Relaxed structures: In4TeSe2S

In In4TeSe2S, one Te atom in 4 was replaced by P, Sb or Bi. All runs used one cell of 32 atoms, in which the atoms and the lattice relaxed.

P substituting for Te in In4TeSe2S (P3m1), 1 in 4, spin-polarized, relaxed in PBE+D3(BJ) (VASP):
{"group": "P3m1", "cell": {"a": 8.088, "c": 16.73}, "sites": [["In", "1a", 0, 0, 0.1622], ["In", "1a", 0, 0, 0.3298], ["In", "1c", "2/3", "1/3", 0.661], ["In", "1c", "2/3", "1/3", 0.8271], ["In", "3d", 0.0006, 0.5003, 0.3316], ["In", "3d", 0.0006, 0.5003, 0.1643], ["In", "3d", 0.1523, 0.3046, 0.832], ["In", "3d", 0.1659, 0.3318, 0.6655], ["P", "1a", 0, 0, 0.9121], ["S", "1c", "2/3", "1/3", 0.1001], ["S", "3d", 0.1669, 0.3339, 0.0986], ["Se", "1a", 0, 0, 0.5864], ["Se", "1c", "2/3", "1/3", 0.4073], ["Se", "3d", 0.0026, 0.5013, 0.5874], ["Se", "3d", 0.166, 0.3321, 0.4072], ["Te", "3d", 0.0027, 0.5013, 0.9181]]}

Sb substituting for Te in In4TeSe2S (P3m1), 1 in 4, spin-polarized, relaxed in PBE+D3(BJ) (VASP):
{"group": "P3m1", "cell": {"a": 8.059, "c": 17.094}, "sites": [["In", "1a", 0, 0, 0.1683], ["In", "1a", 0, 0, 0.3321], ["In", "1c", "2/3", "1/3", 0.6616], ["In", "1c", "2/3", "1/3", 0.8246], ["In", "3d", 0.1568, 0.3135, 0.8241], ["In", "3d", 0.1662, 0.3324, 0.6614], ["In", "3d", 0.5002, 0.0005, 0.3318], ["In", "3d", 0.5004, 0.0008, 0.1681], ["S", "1c", "2/3", "1/3", 0.1027], ["S", "3d", 0.1669, 0.3337, 0.1036], ["Sb", "1a", 0, 0, 0.9302], ["Se", "1a", 0, 0, 0.5845], ["Se", "1c", "2/3", "1/3", 0.4072], ["Se", "3d", 0.1669, 0.3337, 0.4069], ["Se", "3d", 0.5001, 0.0002, 0.586], ["Te", "3d", 0.0038, 0.5019, 0.9144]]}

Bi substituting for Te in In4TeSe2S (P3m1), 1 in 4, spin-polarized, relaxed in PBE+D3(BJ) (VASP):
{"group": "P3m1", "cell": {"a": 8.069, "c": 17.124}, "sites": [["Bi", "1a", 0, 0, 0.937], ["In", "1a", 0, 0, 0.1709], ["In", "1a", 0, 0, 0.334], ["In", "1c", "2/3", "1/3", 0.6615], ["In", "1c", "2/3", "1/3", 0.8243], ["In", "3d", 0.1561, 0.3121, 0.8228], ["In", "3d", 0.166, 0.332, 0.6604], ["In", "3d", 0.5004, 0.0007, 0.3316], ["In", "3d", 0.5008, 0.0015, 0.168], ["S", "1c", "2/3", "1/3", 0.1025], ["S", "3d", 0.1661, 0.3323, 0.1045], ["Se", "1a", 0, 0, 0.5835], ["Se", "1c", "2/3", "1/3", 0.4069], ["Se", "3d", 0.1676, 0.3351, 0.407], ["Se", "3d", 0.5003, 0.0006, 0.5858], ["Te", "3d", 0.0047, 0.5023, 0.913]]}
